Relaxed structures: Ag2InGaO4

In Ag2InGaO4, one O atom in 16 (next to 1 Ag and 3 Ga) was replaced by P or Se. All runs used one cell of 32 atoms, in which the atoms and the lattice relaxed.

Ag2InGaO4 (P-3m1), relaxed in GAM (VASP):
{"group": "P-3m1", "cell": {"a": 3.231, "c": 12.845}, "sites": [["Ag", "2d", "1/3", "2/3", 0.7438], ["Ga", "1b", 0, 0, 0.5], ["In", "1a", 0, 0, 0], ["O", "2d", "1/3", "2/3", 0.5754], ["O", "2d", "1/3", "2/3", 0.9114]]}

P substituting for O (next to 1 Ag and 3 Ga) in Ag2InGaO4 (P-3m1), 1 in 16, spin-polarized, relaxed in r2SCAN (VASP):
{"group": "P3m1", "cell": {"a": 6.344, "c": 12.802}, "sites": [["Ag", "1a", 0, 0, 0.228], ["Ag", "1c", "2/3", "1/3", 0.7447], ["Ag", "3d", 0.1702, 0.3404, 0.7458], ["Ag", "3d", 0.5013, 0.0026, 0.2598], ["Ga", "1b", "1/3", "2/3", 0.504], ["Ga", "3d", 0.3467, 0.1733, 0.5075], ["In", "1b", "1/3", "2/3", 0.0045], ["In", "3d", 0.3375, 0.1687, 0.995], ["O", "1a", 0, 0, 0.0721], ["O", "1c", "2/3", "1/3", 0.5808], ["O", "1c", "2/3", "1/3", 0.9067], ["O", "3d", 0.0016, 0.5008, 0.43], ["O", "3d", 0.1675, 0.3349, 0.5825], ["O", "3d", 0.17, 0.34, 0.9089], ["O", "3d", 0.5022, 0.0044, 0.0908], ["P", "1a", 0, 0, 0.3984]]}

P substituting for O (next to 1 Ag and 3 Ga) in Ag2InGaO4 (P-3m1), 1 in 16, spin-polarized, relaxed in PBEsol (VASP) (doubtful):
{"group": "P3m1", "cell": {"a": 6.332, "c": 12.712}, "sites": [["Ag", "1a", 0, 0, 0.2288], ["Ag", "1c", "2/3", "1/3", 0.7442], ["Ag", "3d", 0.1715, 0.343, 0.7458], ["Ag", "3d", 0.5017, 0.0033, 0.2597], ["Ga", "1b", "1/3", "2/3", 0.5032], ["Ga", "3d", 0.3463, 0.1731, 0.5076], ["In", "1b", "1/3", "2/3", 0.0052], ["In", "3d", 0.3377, 0.1688, 0.9949], ["O", "1a", 0, 0, 0.0727], ["O", "1c", "2/3", "1/3", 0.5808], ["O", "1c", "2/3", "1/3", 0.9056], ["O", "3d", 0.0019, 0.501, 0.4284], ["O", "3d", 0.1681, 0.3361, 0.5834], ["O", "3d", 0.1702, 0.3404, 0.9083], ["O", "3d", 0.5024, 0.0049, 0.0919], ["P", "1a", 0, 0, 0.3996]]}

P substituting for O (next to 1 Ag and 3 Ga) in Ag2InGaO4 (P-3m1), 1 in 16, spin-polarized, relaxed in GAM (VASP):
{"group": "P3m1", "cell": {"a": 6.541, "c": 13.038}, "sites": [["Ag", "1a", 0, 0, 0.2308], ["Ag", "1c", "2/3", "1/3", 0.7464], ["Ag", "3d", 0.1695, 0.339, 0.7466], ["Ag", "3d", 0.5009, 0.0019, 0.2579], ["Ga", "1b", "1/3", "2/3", 0.505], ["Ga", "3d", 0.3477, 0.1738, 0.5059], ["In", "1b", "1/3", "2/3", 0.0024], ["In", "3d", 0.3361, 0.168, 0.9962], ["O", "1a", 0, 0, 0.073], ["O", "1c", "2/3", "1/3", 0.5791], ["O", "1c", "2/3", "1/3", 0.9109], ["O", "3d", 0.0015, 0.5007, 0.4298], ["O", "3d", 0.1682, 0.3364, 0.5813], ["O", "3d", 0.1689, 0.3378, 0.9118], ["O", "3d", 0.5013, 0.0025, 0.0873], ["P", "1a", 0, 0, 0.4021]]}

Se substituting for O (next to 1 Ag and 3 Ga) in Ag2InGaO4 (P-3m1), 1 in 16, relaxed in r2SCAN (VASP):
{"group": "P3m1", "cell": {"a": 6.361, "c": 12.834}, "sites": [["Ag", "1a", 0, 0, 0.2205], ["Ag", "1c", "2/3", "1/3", 0.7461], ["Ag", "3d", 0.1695, 0.339, 0.7456], ["Ag", "3d", 0.5024, 0.0048, 0.2608], ["Ga", "1b", "1/3", "2/3", 0.5043], ["Ga", "3d", 0.3509, 0.1755, 0.5093], ["In", "1b", "1/3", "2/3", 0.0051], ["In", "3d", 0.3384, 0.1692, 0.9938], ["O", "1a", 0, 0, 0.067], ["O", "1c", "2/3", "1/3", 0.5837], ["O", "1c", "2/3", "1/3", 0.9069], ["O", "3d", 0.1661, 0.3321, 0.582], ["O", "3d", 0.1708, 0.3416, 0.9087], ["O", "3d", 0.5008, 0.0017, 0.4322], ["O", "3d", 0.5025, 0.0049, 0.0909], ["Se", "1a", 0, 0, 0.3971]]}

Se substituting for O (next to 1 Ag and 3 Ga) in Ag2InGaO4 (P-3m1), 1 in 16, relaxed in PBEsol (VASP):
{"group": "P3m1", "cell": {"a": 6.352, "c": 12.742}, "sites": [["Ag", "1a", 0, 0, 0.2208], ["Ag", "1c", "2/3", "1/3", 0.7456], ["Ag", "3d", 0.1703, 0.3406, 0.7456], ["Ag", "3d", 0.503, 0.006, 0.2608], ["Ga", "1b", "1/3", "2/3", 0.5037], ["Ga", "3d", 0.3507, 0.1753, 0.5095], ["In", "1b", "1/3", "2/3", 0.0058], ["In", "3d", 0.3388, 0.1694, 0.9937], ["O", "1a", 0, 0, 0.0672], ["O", "1c", "2/3", "1/3", 0.5839], ["O", "1c", "2/3", "1/3", 0.9058], ["O", "3d", 0.1664, 0.3328, 0.5827], ["O", "3d", 0.1711, 0.3421, 0.9081], ["O", "3d", 0.5007, 0.0014, 0.4309], ["O", "3d", 0.5028, 0.0055, 0.092], ["Se", "1a", 0, 0, 0.3976]]}

Se substituting for O (next to 1 Ag and 3 Ga) in Ag2InGaO4 (P-3m1), 1 in 16, relaxed in GAM (VASP):
{"group": "P3m1", "cell": {"a": 6.56, "c": 13.094}, "sites": [["Ag", "1a", 0, 0, 0.2213], ["Ag", "1c", "2/3", "1/3", 0.7476], ["Ag", "3d", 0.1687, 0.3374, 0.7464], ["Ag", "3d", 0.5021, 0.0042, 0.2594], ["Ga", "1b", "1/3", "2/3", 0.5062], ["Ga", "3d", 0.3529, 0.1764, 0.5082], ["In", "1b", "1/3", "2/3", 0.0029], ["In", "3d", 0.3372, 0.1686, 0.9946], ["O", "1a", 0, 0, 0.0667], ["O", "1c", "2/3", "1/3", 0.5827], ["O", "1c", "2/3", "1/3", 0.9108], ["O", "3d", 0.1664, 0.3328, 0.581], ["O", "3d", 0.1699, 0.3397, 0.9114], ["O", "3d", 0.5013, 0.0027, 0.4329], ["O", "3d", 0.5016, 0.0032, 0.0873], ["Se", "1a", 0, 0, 0.3985]]}
